Relaxed structures: HfZr4CN4

Biaxial strain was applied to HfZr4CN4 in the (0001) plane. Positive strain is tensile. The atoms and the rest of the lattice relaxed, so that the only stress is the imposed one.

HfZr4CN4 (R3m), relaxed in PBE (Quantum ESPRESSO):
{"group": "R3m", "cell": {"a": 3.262, "c": 39.871}, "sites": [["C", "3a", 0, 0, 0.6002], ["Hf", "3a", 0, 0, 0.7007], ["N", "3a", 0, 0, 0.0026], ["N", "3a", 0, 0, 0.1986], ["N", "3a", 0, 0, 0.3987], ["N", "3a", 0, 0, 0.7999], ["Zr", "3a", 0, 0, 0.1001], ["Zr", "3a", 0, 0, 0.2998], ["Zr", "3a", 0, 0, 0.4991], ["Zr", "3a", 0, 0, 0.9003]]}

HfZr4CN4 (R3m), -3% biaxial strain in the (0001) plane, relaxed in PBE (Quantum ESPRESSO):
{"group": "R3m", "cell": {"a": 3.164, "c": 40.805}, "sites": [["C", "3a", 0, 0, 0.6002], ["Hf", "3a", 0, 0, 0.7005], ["N", "3a", 0, 0, 0.0023], ["N", "3a", 0, 0, 0.1989], ["N", "3a", 0, 0, 0.3986], ["N", "3a", 0, 0, 0.8], ["Zr", "3a", 0, 0, 0.1], ["Zr", "3a", 0, 0, 0.2998], ["Zr", "3a", 0, 0, 0.4993], ["Zr", "3a", 0, 0, 0.9004]]}

HfZr4CN4 (R3m), -1.5% biaxial strain in the (0001) plane, relaxed in PBE (Quantum ESPRESSO):
{"group": "R3m", "cell": {"a": 3.213, "c": 40.34}, "sites": [["C", "3a", 0, 0, 0.6002], ["Hf", "3a", 0, 0, 0.7006], ["N", "3a", 0, 0, 0.0024], ["N", "3a", 0, 0, 0.1987], ["N", "3a", 0, 0, 0.3987], ["N", "3a", 0, 0, 0.7999], ["Zr", "3a", 0, 0, 0.1], ["Zr", "3a", 0, 0, 0.2998], ["Zr", "3a", 0, 0, 0.4992], ["Zr", "3a", 0, 0, 0.9003]]}

HfZr4CN4 (R3m), +1.5% biaxial strain in the (0001) plane, relaxed in PBE (Quantum ESPRESSO):
{"group": "R3m", "cell": {"a": 3.311, "c": 39.439}, "sites": [["C", "3a", 0, 0, 0.6002], ["Hf", "3a", 0, 0, 0.7008], ["N", "3a", 0, 0, 0.0027], ["N", "3a", 0, 0, 0.1984], ["N", "3a", 0, 0, 0.3988], ["N", "3a", 0, 0, 0.7999], ["Zr", "3a", 0, 0, 0.1002], ["Zr", "3a", 0, 0, 0.2998], ["Zr", "3a", 0, 0, 0.499], ["Zr", "3a", 0, 0, 0.9002]]}

HfZr4CN4 (R3m), +3% biaxial strain in the (0001) plane, relaxed in PBE (Quantum ESPRESSO):
{"group": "R3m", "cell": {"a": 3.36, "c": 39.049}, "sites": [["C", "3a", 0, 0, 0.6002], ["Hf", "3a", 0, 0, 0.7009], ["N", "3a", 0, 0, 0.0029], ["N", "3a", 0, 0, 0.1983], ["N", "3a", 0, 0, 0.3988], ["N", "3a", 0, 0, 0.7999], ["Zr", "3a", 0, 0, 0.1002], ["Zr", "3a", 0, 0, 0.2998], ["Zr", "3a", 0, 0, 0.4989], ["Zr", "3a", 0, 0, 0.9002]]}

HfZr4CN4 (R3m), +3% biaxial strain in the (0001) plane, other dimensions held, relaxed in PBE (Quantum ESPRESSO):
{"group": "R3m", "cell": {"a": 3.36, "c": 39.87}, "sites": [["C", "3a", 0, 0, 0.6002], ["Hf", "3a", 0, 0, 0.7008], ["N", "3a", 0, 0, 0.003], ["N", "3a", 0, 0, 0.1983], ["N", "3a", 0, 0, 0.3986], ["N", "3a", 0, 0, 0.7999], ["Zr", "3a", 0, 0, 0.1003], ["Zr", "3a", 0, 0, 0.2996], ["Zr", "3a", 0, 0, 0.4989], ["Zr", "3a", 0, 0, 0.9004]]}
